Relaxed structures: ZrSe2

In ZrSe2, one Se atom in 16 (8-fold site) was replaced by As, Sb or Bi. All runs used one cell of 24 atoms, in which the atoms and the lattice relaxed.

ZrSe2 (P4/nmm), relaxed in r2SCAN (our DFT code):
{"group": "P4/nmm", "origin": 2, "cell": {"a": 4.301, "c": 7.077}, "sites": [["Se", "2a", 0.25, 0.75, 0], ["Se", "2c", 0.25, 0.25, 0.6255], ["Zr", "2c", 0.25, 0.25, 0.24]]}

ZrSe2 (P4/nmm), relaxed in N12 (VASP):
{"group": "P4/nmm", "origin": 2, "cell": {"a": 4.201, "c": 7.059}, "sites": [["Se", "2a", 0.25, 0.75, 0], ["Se", "2c", 0.25, 0.25, 0.6271], ["Zr", "2c", 0.25, 0.25, 0.2422]]}

ZrSe2 (P4/nmm), relaxed in r2SCAN+D3(BJ)+SOC (our DFT code):
{"group": "P4/nmm", "origin": 2, "cell": {"a": 4.267, "c": 7.062}, "sites": [["Se", "2a", 0.25, 0.75, 0], ["Se", "2c", 0.25, 0.25, 0.6263], ["Zr", "2c", 0.25, 0.25, 0.241]]}

ZrSe2 (P4/nmm), relaxed in HSE06 (our DFT code):
{"group": "P4/nmm", "origin": 2, "cell": {"a": 4.267, "c": 7.062}, "sites": [["Se", "2a", 0.25, 0.75, 0], ["Se", "2c", 0.25, 0.25, 0.6267], ["Zr", "2c", 0.25, 0.25, 0.2404]]}

ZrSe2 (P4/nmm), relaxed in LDA (CP2K):
{"group": "P4/nmm", "origin": 2, "cell": {"a": 4.184, "c": 7.05}, "sites": [["Se", "2a", 0.25, 0.75, 0], ["Se", "2c", 0.25, 0.25, 0.6276], ["Zr", "2c", 0.25, 0.25, 0.2428]]}

As substituting for Se (8-fold site) in ZrSe2 (P4/nmm), 1 in 16, relaxed in r2SCAN (our DFT code):
{"group": "I-4m2", "cell": {"a": 8.458, "c": 14.426}, "sites": [["As", "2a", 0, 0, 0], ["Se", "2b", 0, 0, 0.5], ["Se", "4f", 0, 0.5, 0.502], ["Se", "8g", 0.246, 0.246, 0], ["Se", "8i", 0, 0.246, 0.6862], ["Se", "8i", 0, 0.2541, 0.1877], ["Zr", "8i", 0, 0.2494, 0.8768], ["Zr", "8i", 0, 0.2529, 0.379]]}

As substituting for Se (8-fold site) in ZrSe2 (P4/nmm), 1 in 16, relaxed in PBEsol (our DFT code) (doubtful: it relaxed to a cell whose proportions differ from the given one's by over 8%):
{"group": "I-4m2", "cell": {"a": 7.956, "c": 15.162}, "sites": [["As", "2a", 0, 0, 0], ["Se", "2b", 0, 0, 0.5], ["Se", "4f", 0, 0.5, 0.5164], ["Se", "8g", 0.2326, 0.2326, 0], ["Se", "8i", 0, 0.2457, 0.6824], ["Se", "8i", 0, 0.2548, 0.1896], ["Zr", "8i", 0, 0.2362, 0.8637], ["Zr", "8i", 0, 0.266, 0.3808]]}

As substituting for Se (8-fold site) in ZrSe2 (P4/nmm), 1 in 16, relaxed in N12 (VASP) (doubtful: it relaxed to a cell whose proportions differ from the given one's by over 8%):
{"group": "I-4m2", "cell": {"a": 7.88, "c": 15.241}, "sites": [["As", "2a", 0, 0, 0], ["Se", "2b", 0, 0, 0.5], ["Se", "4f", 0, 0.5, 0.5204], ["Se", "8g", 0.2304, 0.2304, 0], ["Se", "8i", 0, 0.2434, 0.6826], ["Se", "8i", 0, 0.2562, 0.1898], ["Zr", "8i", 0, 0.2324, 0.8626], ["Zr", "8i", 0, 0.2715, 0.3834]]}

As substituting for Se (8-fold site) in ZrSe2 (P4/nmm), 1 in 16, relaxed in r2SCAN+D3(BJ)+SOC (our DFT code):
{"group": "I-4m2", "cell": {"a": 8.395, "c": 14.39}, "sites": [["As", "2a", 0, 0, 0], ["Se", "2b", 0, 0, 0.5], ["Se", "4f", 0, 0.5, 0.5023], ["Se", "8g", 0.246, 0.246, 0], ["Se", "8i", 0, 0.2456, 0.686], ["Se", "8i", 0, 0.2546, 0.1872], ["Zr", "8i", 0, 0.2491, 0.8765], ["Zr", "8i", 0, 0.2529, 0.3785]]}

As substituting for Se (8-fold site) in ZrSe2 (P4/nmm), 1 in 16, relaxed in HSE06 (our DFT code):
{"group": "I-4m2", "cell": {"a": 8.405, "c": 14.381}, "sites": [["As", "2a", 0, 0, 0], ["Se", "2b", 0, 0, 0.5], ["Se", "4f", 0, 0.5, 0.5025], ["Se", "8g", 0.2462, 0.2462, 0], ["Se", "8i", 0, 0.2436, 0.6861], ["Se", "8i", 0, 0.2554, 0.1869], ["Zr", "8i", 0, 0.2488, 0.8771], ["Zr", "8i", 0, 0.2528, 0.3789]]}

As substituting for Se (8-fold site) in ZrSe2 (P4/nmm), 1 in 16, relaxed in LDA (CP2K) (doubtful: it relaxed to a cell whose proportions differ from the given one's by over 8%):
{"group": "I-4m2", "cell": {"a": 7.978, "c": 14.89}, "sites": [["As", "2a", 0, 0, 0], ["Se", "2b", 0, 0, 0.5], ["Se", "4f", 0, 0.5, 0.509], ["Se", "8g", 0.2387, 0.2387, 0], ["Se", "8i", 0, 0.2476, 0.6833], ["Se", "8i", 0, 0.2532, 0.1882], ["Zr", "8i", 0, 0.243, 0.868], ["Zr", "8i", 0, 0.2577, 0.3774]]}

Sb substituting for Se (8-fold site) in ZrSe2 (P4/nmm), 1 in 16, relaxed in r2SCAN (our DFT code):
{"group": "I-4m2", "cell": {"a": 8.538, "c": 14.452}, "sites": [["Sb", "2a", 0, 0, 0], ["Se", "2b", 0, 0, 0.5], ["Se", "4f", 0, 0.5, 0.0017], ["Se", "8g", 0.2468, 0.2468, 0], ["Se", "8i", 0, 0.2515, 0.6847], ["Se", "8i", 0, 0.2553, 0.189], ["Zr", "8i", 0, 0.255, 0.3791], ["Zr", "8i", 0, 0.266, 0.8736]]}

Sb substituting for Se (8-fold site) in ZrSe2 (P4/nmm), 1 in 16, relaxed in PBEsol (our DFT code) (doubtful: it relaxed to a cell whose proportions differ from the given one's by over 8%):
{"group": "I-4m2", "cell": {"a": 8.14, "c": 14.893}, "sites": [["Sb", "2a", 0, 0, 0], ["Se", "2b", 0, 0, 0.5], ["Se", "4f", 0, 0.5, 0.0014], ["Se", "8g", 0.2445, 0.2445, 0], ["Se", "8i", 0, 0.2458, 0.6831], ["Se", "8i", 0, 0.2507, 0.1878], ["Zr", "8i", 0, 0.2539, 0.375], ["Zr", "8i", 0, 0.2708, 0.8677]]}

Sb substituting for Se (8-fold site) in ZrSe2 (P4/nmm), 1 in 16, relaxed in N12 (VASP) (doubtful: it relaxed to a cell whose proportions differ from the given one's by over 8%):
{"group": "I-4m2", "cell": {"a": 8.064, "c": 14.937}, "sites": [["Sb", "2a", 0, 0, 0], ["Se", "2b", 0, 0, 0.5], ["Se", "4f", 0, 0.5, 0.0008], ["Se", "8g", 0.2432, 0.2432, 0], ["Se", "8i", 0, 0.2449, 0.6829], ["Se", "8i", 0, 0.2498, 0.1878], ["Zr", "8i", 0, 0.2551, 0.3752], ["Zr", "8i", 0, 0.2718, 0.8669]]}

Sb substituting for Se (8-fold site) in ZrSe2 (P4/nmm), 1 in 16, relaxed in r2SCAN+D3(BJ)+SOC (our DFT code):
{"group": "I-4m2", "cell": {"a": 8.46, "c": 14.431}, "sites": [["Sb", "2a", 0, 0, 0], ["Se", "2b", 0, 0, 0.5], ["Se", "4f", 0, 0.5, 0.002], ["Se", "8g", 0.247, 0.247, 0], ["Se", "8i", 0, 0.2499, 0.6844], ["Se", "8i", 0, 0.2543, 0.1884], ["Zr", "8i", 0, 0.2542, 0.3784], ["Zr", "8i", 0, 0.2658, 0.8733]]}

Sb substituting for Se (8-fold site) in ZrSe2 (P4/nmm), 1 in 16, relaxed in LDA (CP2K) (doubtful: it relaxed to a cell whose proportions differ from the given one's by over 8%):
{"group": "I-4m2", "cell": {"a": 8.083, "c": 14.837}, "sites": [["Sb", "2a", 0, 0, 0], ["Se", "2b", 0, 0, 0.5], ["Se", "4f", 0, 0.5, 0.0018], ["Se", "8g", 0.2456, 0.2456, 0], ["Se", "8i", 0, 0.2465, 0.6834], ["Se", "8i", 0, 0.2507, 0.1878], ["Zr", "8i", 0, 0.2531, 0.3748], ["Zr", "8i", 0, 0.2699, 0.868]]}

Bi substituting for Se (8-fold site) in ZrSe2 (P4/nmm), 1 in 16, relaxed in r2SCAN (our DFT code):
{"group": "I-4m2", "cell": {"a": 8.544, "c": 14.534}, "sites": [["Bi", "2a", 0, 0, 0], ["Se", "2b", 0, 0, 0.5], ["Se", "4f", 0, 0.5, 0.0038], ["Se", "8g", 0.2468, 0.2468, 0], ["Se", "8i", 0, 0.2522, 0.6841], ["Se", "8i", 0, 0.2564, 0.1892], ["Zr", "8i", 0, 0.2567, 0.3781], ["Zr", "8i", 0, 0.2775, 0.8713]]}

Bi substituting for Se (8-fold site) in ZrSe2 (P4/nmm), 1 in 16, relaxed in PBEsol (our DFT code):
{"group": "I-4m2", "cell": {"a": 8.191, "c": 14.873}, "sites": [["Bi", "2a", 0, 0, 0], ["Se", "2b", 0, 0, 0.5], ["Se", "4f", 0, 0.5, 0.005], ["Se", "8g", 0.2463, 0.2463, 0], ["Se", "8i", 0, 0.2439, 0.6831], ["Se", "8i", 0, 0.2516, 0.1875], ["Zr", "8i", 0, 0.2537, 0.3742], ["Zr", "8i", 0, 0.2854, 0.8663]]}

Bi substituting for Se (8-fold site) in ZrSe2 (P4/nmm), 1 in 16, relaxed in N12 (VASP):
{"group": "I-4m2", "cell": {"a": 8.147, "c": 14.861}, "sites": [["Bi", "2a", 0, 0, 0], ["Se", "2b", 0, 0, 0.5], ["Se", "4f", 0, 0.5, 0.0052], ["Se", "8g", 0.2463, 0.2463, 0], ["Se", "8i", 0, 0.2426, 0.6829], ["Se", "8i", 0, 0.2513, 0.1871], ["Zr", "8i", 0, 0.2541, 0.3739], ["Zr", "8i", 0, 0.2886, 0.8658]]}

Bi substituting for Se (8-fold site) in ZrSe2 (P4/nmm), 1 in 16, relaxed in r2SCAN+D3(BJ)+SOC (our DFT code):
{"group": "I-4m2", "cell": {"a": 8.466, "c": 14.501}, "sites": [["Bi", "2a", 0, 0, 0], ["Se", "2b", 0, 0, 0.5], ["Se", "4f", 0, 0.5, 0.0039], ["Se", "8g", 0.2474, 0.2474, 0], ["Se", "8i", 0, 0.2506, 0.6838], ["Se", "8i", 0, 0.2541, 0.1888], ["Zr", "8i", 0, 0.2549, 0.3776], ["Zr", "8i", 0, 0.2759, 0.8711]]}

Bi substituting for Se (8-fold site) in ZrSe2 (P4/nmm), 1 in 16, relaxed in LDA (CP2K):
{"group": "I-4m2", "cell": {"a": 8.126, "c": 14.824}, "sites": [["Bi", "2a", 0, 0, 0], ["Se", "2b", 0, 0, 0.5], ["Se", "4f", 0, 0.5, 0.0051], ["Se", "8g", 0.2477, 0.2477, 0], ["Se", "8i", 0, 0.2446, 0.6835], ["Se", "8i", 0, 0.2516, 0.1873], ["Zr", "8i", 0, 0.2528, 0.3738], ["Zr", "8i", 0, 0.2828, 0.8669]]}
